Crystal record: Cu3Ag3Sn2Sb2 (Pm)

Cu3Ag3Sn2Sb2 was built from Ag3SnSb (P21/m) by replacing 50% of the Ag by Cu in an ordered pattern.

Structure relaxed by PBEsol in our DFT code. Relaxed separately: the hybrid HSE06 (our DFT code) and the machine-learned potential PET-OMat-S.

Computing times, on virtual CPUs of a shared AMD EPYC server
Method | k-points | One run
PBEsol (our DFT code) | 5×7×4 | 82 s on 1 CPU
r2SCAN (our DFT code) | 5×7×4 | 70 s on 1 CPU
HSE06 (our DFT code) | 5×7×4 | 4.4 min on 6 CPUs
PET-OMat-S | n/a | under 1 s on 1 CPU
One run is the wall time to compute the 10-atom cell from scratch, at fixed geometry with those k-points, plus any analysis of its bands, orbitals and charges, which differs between methods.

HSE06 tends to make a metal's bands too wide and its moments too large, so a GGA is often nearer to measurement. The density of states is a broadened average over interpolated bands, and can be 20% or more from the value at the Fermi level itself. The k-mesh alone can make changes of about 3% in the density of states, so its trend here is hardly resolved.

The crystal is monoclinic (Pm). Its primitive cell in extended XYZ format, in Å:
10
Lattice="5.3816 0 -0.0043 0 4.2395 0 -1.3107 0 8.3021" pbc="T T T"
Cu 0.155 3.18 1.662
Cu 3.675 1.06 3.603
Cu 1.54 1.06 6.742
Ag 4.266 1.06 6.253
Ag -0.282 3.18 4.392
Ag 2.903 3.18 2.105
Sn 2.475 3.18 5.296
Sn 1.081 1.06 3.059
Sb 0.237 3.18 7.736
Sb 4.305 1.06 0.641

Property | PBEsol | HSE06 | PET-OMat-S
Formation energy (eV/atom) | 0.067 | 0.076 | 0.066
Volume per atom (Å³) | 18.94 | 19.81 | 20.01
Bulk modulus (GPa) | 88 | n/a | 72
Density of states within 0.4 eV of E_F (states/eV per atom) | 0.39 | 0.31 | n/a
Shear modulus (GPa) | 22 | n/a | 16

It has no band gap in PBEsol. It has none in HSE06 either. With 7×9×5 k-points in place of 5×7×4, PBEsol gives a density of states within 0.4 eV of E_F of 0.35 states/eV per atom. VdW-DF2 in the program VASP disagrees on the volume per atom, giving 23.24 Å³.

At 0 K, PBEsol finds no imaginary vibration at the zone centre. In PBEsol it is unstable against its elements.